Relaxed structures: ZrNb5Ir2

In ZrNb5Ir2, a fraction x of the Nb atoms was replaced by V. Every composition used one cell of 8 atoms with 5 of these sites, and the atoms and the lattice relaxed.

ZrNb4VIr2 (P-4m2), relaxed in PBEsol (Quantum ESPRESSO):
{"group": "P-4m2", "cell": {"a": 5.106, "c": 5.068}, "sites": [["Ir", "2g", 0, 0.5, 0.2546], ["Nb", "4k", 0.2503, 0.5, 0.7471], ["V", "1d", 0, 0, 0.5], ["Zr", "1a", 0, 0, 0]]}

ZrNb2V3Ir2 (C2), relaxed in PBEsol (Quantum ESPRESSO):
{"group": "C2", "cell": {"a": 7.035, "b": 7.026, "c": 4.975, "beta": 90.03}, "sites": [["Ir", "4c", 0.2471, 0.7494, 0.258], ["Nb", "4c", 0.1246, 0.3779, 0.2522], ["V", "2b", 0, 0.9956, 0.5], ["V", "4c", 0.1229, 0.6263, 0.7463], ["Zr", "2a", 0, 0.9973, 0]]}

ZrNbV4Ir2 (Pm), relaxed in PBEsol (Quantum ESPRESSO):
{"group": "Pm", "cell": {"a": 4.913, "b": 4.9, "c": 4.917, "beta": 90.01}, "sites": [["Ir", "1a", 0.5028, 0, 0.7395], ["Ir", "1b", 0.995, 0.5, 0.2586], ["Nb", "1b", 0.2563, 0.5, 0.7481], ["V", "1a", 0.9948, 0, 0.4991], ["V", "1b", 0.7489, 0.5, 0.7461], ["V", "2c", 0.5025, 0.2529, 0.2527], ["Zr", "1a", 0.9971, 0, 0.0033]]}

ZrV5Ir2 (P-4m2), relaxed in PBEsol (Quantum ESPRESSO):
{"group": "P-4m2", "cell": {"a": 4.834, "c": 4.862}, "sites": [["Ir", "2g", 0, 0.5, 0.2611], ["V", "1d", 0, 0, 0.5], ["V", "4k", 0.2551, 0.5, 0.7473], ["Zr", "1a", 0, 0, 0]]}
